Orthorhombic TaNbAs2 from first principles

The starting structure is that of NbP (I4_1md), with P replaced by As and half of the Nb replaced by Ta in one ordered arrangement.

How was it computed?
GPAW relaxed the cell in PBEsol, with GPAW's PBE PAW data sets, plane waves to 450 eV, Gaussian smearing of 0.02 eV. A copy was also relaxed with the machine-learned potential PET-MAD-S 1.6.

Computing times, on virtual CPUs of a shared AMD EPYC server
Method | k-points | One run
PBEsol (GPAW) | 9×9×9 | 2 min on 2 CPUs
LAK (VASP) | 9×9×9 | not given
HSE06 (VASP) | 5×5×5 | not given
PET-MAD-S 1.6 | n/a | under 1 s on 1 CPU
One run is the wall time to compute the 4-atom cell from scratch, at fixed geometry with those k-points, plus any analysis of its bands, orbitals and charges, which differs between methods.

Where are the atoms?
The crystal is orthorhombic, Imm2 (No. 44), with a = 3.426 Å, b = 3.445 Å, c = 11.602 Å. Its sites are As 2a (0, 0, 0.0822), 2b (1/2, 0, 0.3323); Nb 2a (0, 0, 0.5006); Ta 2b (0, 1/2, 0.2501). Ta has 6 As at 2.60 to 2.61 Å; Nb has 6 As at 2.60 to 2.61 Å.

What is known of its stability?
At 0 K, PBEsol in the program VASP finds no imaginary vibration at the zone centre.

What does the calculation predict?
Formation energy (eV/atom): PBEsol gives −0.681, PET-MAD-S 1.6 gives −0.708
Volume per atom (Å³): PBEsol gives 17.12, PET-MAD-S 1.6 gives 17.47
Bulk modulus (GPa): PET-MAD-S 1.6 gives 155
Shear modulus (GPa): PET-MAD-S 1.6 gives 91
Debye temperature from elasticity (K): PET-MAD-S 1.6 gives 384
Highest TO phonon at Γ (cm⁻¹): PET-MAD-S 1.6 gives 271

It has no band gap in PBEsol.